Crystal record: Pt2NiGe3 (R3m)

Pt2NiGe3 was derived from Pt2NiAl3 (R3m; itself made from PtAl2 by substitution) by replacing Al by Ge.

Our DFT code relaxed the cell in r2SCAN, with our DFT code's soft PAW datasets, plane waves to 500 eV, Gaussian smearing of 0.1 eV. A copy was also relaxed with the hybrid HSE06 (our DFT code), PBEsol (our DFT code) and the machine-learned potential PET-OMat-S.

Computing times, on virtual CPUs of a shared AMD EPYC server
Method | k-points | One run
r2SCAN (our DFT code) | 10×10×10 | 2 min on 1 CPU
r2SCAN (VASP) | 10×10×10 | not given
PBEsol (our DFT code) | 10×10×10 | 89 s on 1 CPU
r2SCAN+rVV10 (our DFT code) | 10×10×10 | 77 s on 1 CPU
HSE06 (our DFT code) | 8×8×8 | 67 s on 8 CPUs
PET-OMat-S | n/a | under 1 s on 1 CPU
One run is the wall time to compute the 6-atom cell from scratch, at fixed geometry with those k-points, plus any analysis of its bands, orbitals and charges, which differs between methods.

The properties listed below are for a state with no moment on Ni. HSE06 tends to make a metal's bands too wide and its moments too large, so a GGA is often nearer to measurement. The density of states is a broadened average over interpolated bands, and can be 20% or more from the value at the Fermi level itself.

The crystal is trigonal (R3m). Its primitive cell in extended XYZ format, in Å:
6
Lattice="1.9699 3.412 0 -1.9699 3.412 0 0 -2.2747 7.5534" pbc="T T T"
Ge 0 2.275 1.067
Ge 0 0 2.846
Ge 0 2.275 6.171
Ni 0 4.549 5.076
Pt 0 0 0.075
Pt 0 2.275 3.648

Formation energy (eV/atom): r2SCAN gives −0.238, HSE06 gives −0.299, PBEsol gives −0.275, PET-OMat-S gives −0.277
Volume per atom (Å³): r2SCAN gives 16.92, HSE06 gives 16.81, PBEsol gives 16.80, PET-OMat-S gives 17.47
Bulk modulus (GPa): PET-OMat-S gives 121
Density of states at E_F (states/eV per atom): r2SCAN gives 0.53, HSE06 gives 0.38, PBEsol gives 0.61

It has no band gap in r2SCAN. It has none in HSE06 either.

At 0 K, PET-OMat-S finds no imaginary vibration in a supercell of 24 atoms.